Relaxed structures: HfZrI4Cl2

Biaxial strain was applied to HfZrI4Cl2 in the (001) plane. Positive strain is tensile. Indices refer to the conventional cell of the ordered crystal (C2). The atoms and the rest of the lattice relaxed, so that the only stress is the imposed one.

HfZrI4Cl2 (C2), relaxed in r2SCAN+D3(BJ) (VASP):
{"group": "C2", "cell": {"a": 7.284, "b": 12.397, "c": 6.285, "beta": 90.27}, "sites": [["Cl", "4c", 0.126, 0.1445, 0.7552], ["Hf", "2a", 0, 0.0027, 0], ["I", "4c", 0.1675, 0.5121, 0.7511], ["I", "4c", 0.175, 0.8351, 0.7584], ["Zr", "2b", 0, 0.9971, 0.5]]}

HfZrI4Cl2 (C2), relaxed in rev-vdW-DF2 (VASP):
{"group": "C2", "cell": {"a": 7.2, "b": 12.216, "c": 6.269, "beta": 90.24}, "sites": [["Cl", "4c", 0.1313, 0.1476, 0.7562], ["Hf", "2a", 0, 0.0018, 0], ["I", "4c", 0.1627, 0.5105, 0.7513], ["I", "4c", 0.1757, 0.8327, 0.7552], ["Zr", "2b", 0, 0.9998, 0.5]]}

HfZrI4Cl2 (C2), relaxed in LDA (GPAW):
{"group": "C2", "cell": {"a": 7.001, "b": 11.947, "c": 6.167, "beta": 90.31}, "sites": [["Cl", "4c", 0.1314, 0.1481, 0.7554], ["Hf", "2a", 0, 0.0007, 0], ["I", "4c", 0.1582, 0.5117, 0.7508], ["I", "4c", 0.1797, 0.8314, 0.7545], ["Zr", "2b", 0, 0, 0.5]]}

HfZrI4Cl2 (C2), relaxed in optB88-vdW (SIESTA):
{"group": "C2", "cell": {"a": 7.089, "b": 11.93, "c": 6.284, "beta": 90.25}, "sites": [["Cl", "4c", 0.1368, 0.1532, 0.7567], ["Hf", "2a", 0, 0.0031, 0], ["I", "4c", 0.1554, 0.5076, 0.7514], ["I", "4c", 0.1764, 0.8284, 0.7546], ["Zr", "2b", 0, 0.0016, 0.5]]}

HfZrI4Cl2 (C2), -2% biaxial strain in the (001) plane, relaxed in r2SCAN+D3(BJ) (VASP):
{"group": "C2", "cell": {"a": 7.139, "b": 12.149, "c": 6.305, "beta": 90.28}, "sites": [["Cl", "4c", 0.1297, 0.1477, 0.7559], ["Hf", "2a", 0, 0.0031, 0], ["I", "4c", 0.1621, 0.5106, 0.7513], ["I", "4c", 0.1761, 0.8326, 0.7577], ["Zr", "2b", 0, 0.9983, 0.5]]}

HfZrI4Cl2 (C2), -2% biaxial strain in the (001) plane, relaxed in rev-vdW-DF2 (VASP):
{"group": "C2", "cell": {"a": 7.056, "b": 11.972, "c": 6.293, "beta": 90.24}, "sites": [["Cl", "4c", 0.1352, 0.1508, 0.7566], ["Hf", "2a", 0, 0.0024, 0], ["I", "4c", 0.1574, 0.5088, 0.7514], ["I", "4c", 0.1765, 0.8303, 0.7547], ["Zr", "2b", 0, 0.001, 0.5]]}

HfZrI4Cl2 (C2), -2% biaxial strain in the (001) plane, relaxed in LDA (GPAW):
{"group": "C2", "cell": {"a": 6.86, "b": 11.707, "c": 6.193, "beta": 90.3}, "sites": [["Cl", "4c", 0.1354, 0.1515, 0.7558], ["Hf", "2a", 0, 0.0015, 0], ["I", "4c", 0.1529, 0.5098, 0.7509], ["I", "4c", 0.18, 0.8289, 0.754], ["Zr", "2b", 0, 0.0012, 0.5]]}

HfZrI4Cl2 (C2), -2% biaxial strain in the (001) plane, relaxed in optB88-vdW (SIESTA):
{"group": "C2", "cell": {"a": 6.947, "b": 11.692, "c": 6.322, "beta": 90.21}, "sites": [["Cl", "4c", 0.1407, 0.1563, 0.7572], ["Hf", "2a", 0, 0.0039, 0], ["I", "4c", 0.1507, 0.5054, 0.7519], ["I", "4c", 0.1767, 0.8264, 0.7539], ["Zr", "2b", 0, 0.0031, 0.5]]}

HfZrI4Cl2 (C2), -1% biaxial strain in the (001) plane, relaxed in r2SCAN+D3(BJ) (VASP):
{"group": "C2", "cell": {"a": 7.211, "b": 12.273, "c": 6.294, "beta": 90.27}, "sites": [["Cl", "4c", 0.1277, 0.1461, 0.7556], ["Hf", "2a", 0, 0.0028, 0], ["I", "4c", 0.1648, 0.5114, 0.7512], ["I", "4c", 0.1757, 0.8338, 0.758], ["Zr", "2b", 0, 0.9977, 0.5]]}

HfZrI4Cl2 (C2), -1% biaxial strain in the (001) plane, relaxed in rev-vdW-DF2 (VASP):
{"group": "C2", "cell": {"a": 7.128, "b": 12.094, "c": 6.281, "beta": 90.24}, "sites": [["Cl", "4c", 0.1332, 0.1492, 0.7564], ["Hf", "2a", 0, 0.0021, 0], ["I", "4c", 0.1601, 0.5097, 0.7513], ["I", "4c", 0.1762, 0.8315, 0.755], ["Zr", "2b", 0, 0.0003, 0.5]]}

HfZrI4Cl2 (C2), -1% biaxial strain in the (001) plane, relaxed in LDA (GPAW):
{"group": "C2", "cell": {"a": 6.93, "b": 11.826, "c": 6.179, "beta": 90.3}, "sites": [["Cl", "4c", 0.1334, 0.1498, 0.7556], ["Hf", "2a", 0, 0.0011, 0], ["I", "4c", 0.1555, 0.5108, 0.7508], ["I", "4c", 0.1801, 0.8302, 0.7543], ["Zr", "2b", 0, 0.0005, 0.5]]}

HfZrI4Cl2 (C2), -1% biaxial strain in the (001) plane, relaxed in optB88-vdW (SIESTA):
{"group": "C2", "cell": {"a": 7.018, "b": 11.811, "c": 6.302, "beta": 90.25}, "sites": [["Cl", "4c", 0.1385, 0.1548, 0.757], ["Hf", "2a", 0, 0.0035, 0], ["I", "4c", 0.153, 0.5065, 0.7515], ["I", "4c", 0.1768, 0.8274, 0.7544], ["Zr", "2b", 0, 0.0022, 0.5]]}

HfZrI4Cl2 (C2), +1% biaxial strain in the (001) plane, relaxed in r2SCAN+D3(BJ) (VASP):
{"group": "C2", "cell": {"a": 7.357, "b": 12.521, "c": 6.277, "beta": 90.27}, "sites": [["Cl", "4c", 0.1243, 0.1429, 0.755], ["Hf", "2a", 0, 0.0026, 0], ["I", "4c", 0.1702, 0.5128, 0.7511], ["I", "4c", 0.1741, 0.8363, 0.7587], ["Zr", "2b", 0, 0.9966, 0.5]]}

HfZrI4Cl2 (C2), +1% biaxial strain in the (001) plane, relaxed in rev-vdW-DF2 (VASP):
{"group": "C2", "cell": {"a": 7.272, "b": 12.338, "c": 6.258, "beta": 90.24}, "sites": [["Cl", "4c", 0.1295, 0.146, 0.7559], ["Hf", "2a", 0, 0.0015, 0], ["I", "4c", 0.1654, 0.5113, 0.7512], ["I", "4c", 0.1752, 0.834, 0.7555], ["Zr", "2b", 0, 0.9992, 0.5]]}

HfZrI4Cl2 (C2), +1% biaxial strain in the (001) plane, relaxed in LDA (GPAW):
{"group": "C2", "cell": {"a": 7.07, "b": 12.065, "c": 6.157, "beta": 90.32}, "sites": [["Cl", "4c", 0.1297, 0.1465, 0.7553], ["Hf", "2a", 0, 0.0004, 0], ["I", "4c", 0.1609, 0.5124, 0.7507], ["I", "4c", 0.179, 0.8327, 0.7547], ["Zr", "2b", 0, 0.9995, 0.5]]}

HfZrI4Cl2 (C2), +1% biaxial strain in the (001) plane, relaxed in optB88-vdW (SIESTA):
{"group": "C2", "cell": {"a": 7.16, "b": 12.05, "c": 6.265, "beta": 90.21}, "sites": [["Cl", "4c", 0.1347, 0.1517, 0.7563], ["Hf", "2a", 0, 0.0028, 0], ["I", "4c", 0.1578, 0.5086, 0.7516], ["I", "4c", 0.1761, 0.8295, 0.7548], ["Zr", "2b", 0, 0.001, 0.5]]}

HfZrI4Cl2 (C2), +2% biaxial strain in the (001) plane, relaxed in r2SCAN+D3(BJ) (VASP):
{"group": "C2", "cell": {"a": 7.43, "b": 12.645, "c": 6.27, "beta": 90.27}, "sites": [["Cl", "4c", 0.1228, 0.1414, 0.7548], ["Hf", "2a", 0, 0.0025, 0], ["I", "4c", 0.173, 0.5133, 0.751], ["I", "4c", 0.1731, 0.8375, 0.759], ["Zr", "2b", 0, 0.9962, 0.5]]}

HfZrI4Cl2 (C2), +2% biaxial strain in the (001) plane, relaxed in rev-vdW-DF2 (VASP):
{"group": "C2", "cell": {"a": 7.344, "b": 12.46, "c": 6.252, "beta": 90.24}, "sites": [["Cl", "4c", 0.1279, 0.1444, 0.7557], ["Hf", "2a", 0, 0.0013, 0], ["I", "4c", 0.1682, 0.5119, 0.7512], ["I", "4c", 0.1743, 0.8352, 0.7558], ["Zr", "2b", 0, 0.9988, 0.5]]}

HfZrI4Cl2 (C2), +2% biaxial strain in the (001) plane, relaxed in LDA (GPAW):
{"group": "C2", "cell": {"a": 7.14, "b": 12.184, "c": 6.148, "beta": 90.33}, "sites": [["Cl", "4c", 0.128, 0.1449, 0.7552], ["Hf", "2a", 0, 0.0002, 0], ["I", "4c", 0.1636, 0.5131, 0.7506], ["I", "4c", 0.1781, 0.834, 0.7549], ["Zr", "2b", 0, 0.9991, 0.5]]}

HfZrI4Cl2 (C2), +2% biaxial strain in the (001) plane, relaxed in optB88-vdW (SIESTA):
{"group": "C2", "cell": {"a": 7.231, "b": 12.169, "c": 6.249, "beta": 90.24}, "sites": [["Cl", "4c", 0.1329, 0.1502, 0.7561], ["Hf", "2a", 0, 0.0026, 0], ["I", "4c", 0.1603, 0.5093, 0.7513], ["I", "4c", 0.1753, 0.8305, 0.7551], ["Zr", "2b", 0, 0.0004, 0.5]]}

HfZrI4Cl2 (C2), +2% biaxial strain in the (001) plane, other dimensions held, relaxed in r2SCAN+D3(BJ) (VASP):
{"group": "C2", "cell": {"a": 7.43, "b": 12.645, "c": 6.285, "beta": 90.28}, "sites": [["Cl", "4c", 0.1227, 0.1413, 0.7549], ["Hf", "2a", 0, 0.0025, 0], ["I", "4c", 0.1729, 0.8377, 0.759], ["I", "4c", 0.1732, 0.5133, 0.751], ["Zr", "2b", 0, 0.9963, 0.5]]}

HfZrI4Cl2 (C2), +2% biaxial strain in the (001) plane, other dimensions held, relaxed in rev-vdW-DF2 (VASP):
{"group": "C2", "cell": {"a": 7.344, "b": 12.46, "c": 6.269, "beta": 90.25}, "sites": [["Cl", "4c", 0.1276, 0.1443, 0.7557], ["Hf", "2a", 0, 0.0014, 0], ["I", "4c", 0.1685, 0.5119, 0.7512], ["I", "4c", 0.1741, 0.8354, 0.7559], ["Zr", "2b", 0, 0.9988, 0.5]]}

HfZrI4Cl2 (C2), +2% biaxial strain in the (001) plane, other dimensions held, relaxed in LDA (GPAW):
{"group": "C2", "cell": {"a": 7.14, "b": 12.184, "c": 6.167, "beta": 90.32}, "sites": [["Cl", "4c", 0.1278, 0.1447, 0.7552], ["Hf", "2a", 0, 0.0002, 0], ["I", "4c", 0.1639, 0.513, 0.7507], ["I", "4c", 0.1779, 0.8342, 0.7549], ["Zr", "2b", 0, 0.9991, 0.5]]}

HfZrI4Cl2 (C2), +2% biaxial strain in the (001) plane, other dimensions held, relaxed in optB88-vdW (SIESTA):
{"group": "C2", "cell": {"a": 7.231, "b": 12.169, "c": 6.284, "beta": 90.24}, "sites": [["Cl", "4c", 0.1327, 0.1499, 0.7561], ["Hf", "2a", 0, 0.0027, 0], ["I", "4c", 0.1608, 0.5093, 0.7514], ["I", "4c", 0.1748, 0.8308, 0.7553], ["Zr", "2b", 0, 0.0004, 0.5]]}
